Computed properties of Sc4In2GaAlN8 (Cm)

This crystal was derived from Sc4In3AlN8 (Cm; itself made from ScN by substitution) by replacing 33.3% of the In by Ga in an ordered pattern.

Method
The geometry is from PBEsol (VASP, 520 eV cutoff) under symmetry constraints. Values from the machine-learned potential PET-MAD-S 1.6+D3(BJ) follow a separate relaxation.

Computing times, on virtual CPUs of a shared server
Method | k-points | One run
PBEsol (VASP) | 8×5×8 | 3.3 min on 8 CPUs
r2SCAN+rVV10 (VASP) | 8×5×8 | 5.7 min on 12 CPUs
PET-MAD-S 1.6+D3(BJ) | n/a | under 1 s on 1 CPU
One run is the wall time to compute the 16-atom cell from scratch, at fixed geometry with those k-points, plus any analysis of its bands, orbitals and charges, which differs between methods.

Structure
data_Sc4In2GaAlN8
_symmetry_space_group_name_H-M 'Cm'
_symmetry_Int_Tables_number 8
_cell_length_a 20.419
_cell_length_b 3.154
_cell_length_c 5.475
_cell_angle_alpha 90
_cell_angle_beta 94.91
_cell_angle_gamma 90
loop_
_atom_site_label
_atom_site_fract_x
_atom_site_fract_y
_atom_site_fract_z
N1 0.9328 0 0.2838
N2 0.3135 0 0.4192
N3 0.6882 0 0.5632
N4 0.0624 0 0.6967
N5 0.4391 0 0.8444
N6 0.8151 0 0.9501
N7 0.1875 0 0.0608
N8 0.5621 0 0.1813
Al1 0.3751 0 0.1238
Sc1 0.7516 0 0.2477
Sc2 0.1242 0 0.3731
Sc3 0.2513 0 0.7518
Sc4 0.6236 0 0.8761
Ga1 0.9997 0 0.0028
In1 0.4989 0 0.498
In2 0.8749 0 0.6271

Properties
Property | PBEsol | PET-MAD-S 1.6+D3(BJ)
Band gap (eV) | 0.96 | n/a
Formation energy (eV/atom) | −1.145 | −1.336
Volume per atom (Å³) | 10.98 | 10.85
Bulk modulus (GPa) | n/a | 217

In PBEsol the gap is nearly direct; the valence edge is mainly N p; the conduction edge is mainly Sc d. r2SCAN+rVV10 in the program VASP disagrees on the band gap, giving 1.41 eV.

Stability
At 0 K, PET-MAD-S 1.6+D3(BJ) finds no imaginary vibration in a supercell of 64 atoms. Its PBEsol energy of mixing from Sc4In3AlN8 and Sc4Ga3AlN8 in the Cm structure is +6 meV/atom.